Relaxed structures: Fe3CoB4

A uniaxial stress strained Fe3CoB4 along [010]. Positive strain is tensile. Indices refer to the conventional cell of the ordered crystal (Pm). The atoms and the rest of the lattice relaxed, so that the only stress is the imposed one.

Fe3CoB4 (Pm), -3% uniaxial strain along [010], spin-polarized, relaxed in PBE (VASP):
{"group": "Pm", "cell": {"a": 3.997, "b": 2.881, "c": 5.452, "beta": 90.25}, "sites": [["B", "1a", 0.1164, 0, 0.0308], ["B", "1a", 0.3808, 0, 0.5375], ["B", "1b", 0.6248, 0.5, 0.4707], ["B", "1b", 0.8765, 0.5, 0.9605], ["Co", "1a", 0.8797, 0, 0.6746], ["Fe", "1a", 0.6213, 0, 0.1807], ["Fe", "1b", 0.1233, 0.5, 0.3198], ["Fe", "1b", 0.3772, 0.5, 0.8255]]}

Fe3CoB4 (Pm), -1.5% uniaxial strain along [010], spin-polarized, relaxed in PBE (VASP):
{"group": "Pm", "cell": {"a": 3.984, "b": 2.926, "c": 5.409, "beta": 90.32}, "sites": [["B", "1a", 0.1157, 0, 0.0306], ["B", "1a", 0.3816, 0, 0.5373], ["B", "1b", 0.6243, 0.5, 0.4711], ["B", "1b", 0.8774, 0.5, 0.9604], ["Co", "1a", 0.8795, 0, 0.6745], ["Fe", "1a", 0.6214, 0, 0.1808], ["Fe", "1b", 0.1233, 0.5, 0.3198], ["Fe", "1b", 0.3768, 0.5, 0.8254]]}

Fe3CoB4 (Pm), +1.5% uniaxial strain along [010], spin-polarized, relaxed in PBE (VASP):
{"group": "Pm", "cell": {"a": 3.957, "b": 3.015, "c": 5.328, "beta": 90.45}, "sites": [["B", "1a", 0.1151, 0, 0.0311], ["B", "1a", 0.3822, 0, 0.5371], ["B", "1b", 0.6239, 0.5, 0.4714], ["B", "1b", 0.8786, 0.5, 0.9597], ["Co", "1a", 0.8793, 0, 0.6745], ["Fe", "1a", 0.6216, 0, 0.1811], ["Fe", "1b", 0.1231, 0.5, 0.3199], ["Fe", "1b", 0.3762, 0.5, 0.8251]]}

Fe3CoB4 (Pm), +3% uniaxial strain along [010], spin-polarized, relaxed in PBE (VASP):
{"group": "Pm", "cell": {"a": 3.943, "b": 3.059, "c": 5.285, "beta": 90.5}, "sites": [["B", "1a", 0.1155, 0, 0.0317], ["B", "1a", 0.3819, 0, 0.5371], ["B", "1b", 0.6241, 0.5, 0.4711], ["B", "1b", 0.8788, 0.5, 0.9594], ["Co", "1a", 0.8792, 0, 0.6746], ["Fe", "1a", 0.6218, 0, 0.1812], ["Fe", "1b", 0.123, 0.5, 0.3201], ["Fe", "1b", 0.3757, 0.5, 0.8249]]}

Fe3CoB4 (Pm), +3% uniaxial strain along [010], other dimensions held, spin-polarized, relaxed in PBE (VASP):
{"group": "Pm", "cell": {"a": 3.971, "b": 3.059, "c": 5.369, "beta": 90.39}, "sites": [["B", "1a", 0.1142, 0, 0.0306], ["B", "1a", 0.383, 0, 0.5373], ["B", "1b", 0.6233, 0.5, 0.4719], ["B", "1b", 0.8795, 0.5, 0.9594], ["Co", "1a", 0.8797, 0, 0.6747], ["Fe", "1a", 0.6211, 0, 0.1817], ["Fe", "1b", 0.1226, 0.5, 0.3191], ["Fe", "1b", 0.3765, 0.5, 0.8252]]}
